Crystal record: Mo2Pd2NiSi4 (P3m1)

This crystal was built from Mo2Co2NiSi4 (P3m1; itself made from CoSi2 by substitution) by replacing Co by Pd.

We optimised the atoms and lattice with plane-wave PBEsol in VASP, keeping the symmetry.

Computing times, on virtual CPUs of a shared server
Method | k-points | One run
PBEsol (VASP) | 9×9×3 | 2.6 min on 1 CPU
MS2 (VASP) | 9×9×3 | 12 min on 1 CPU
One run is the wall time to compute the 9-atom cell from scratch, at fixed geometry with those k-points, plus any analysis of its bands, orbitals and charges, which differs between methods.

A machine-learned potential finds that this structure, once disturbed, distorts and gains at least 154 meV per atom. The density of states is a broadened average over interpolated bands, and can be 20% or more from the value at the Fermi level itself. The properties listed below are for a state with no moment on Ni.

Property | PBEsol
Formation energy (eV/atom) | −0.087
Volume per atom (Å³) | 15.33
Density of states at E_F (states/eV per atom) | 0.49

It has no band gap in PBEsol. The machine-learned potential MACE-MPA-0 has no result, as it relaxes the crystal to another structure.

The crystal is trigonal (P3m1). Its primitive cell in extended XYZ format, in Å:
9
Lattice="-3.8692 0 0 1.9346 -3.3508 0 0 0 10.6447" pbc="T T T"
Si 0 0 8.15
Si -1.935 -1.117 9.684
Si 0 -2.234 1.07
Si 0 0 2.696
Pd 0 0 0.055
Pd -1.935 -1.117 7.292
Ni 0 -2.234 3.284
Mo -1.935 -1.117 4.466
Mo 0 -2.234 5.882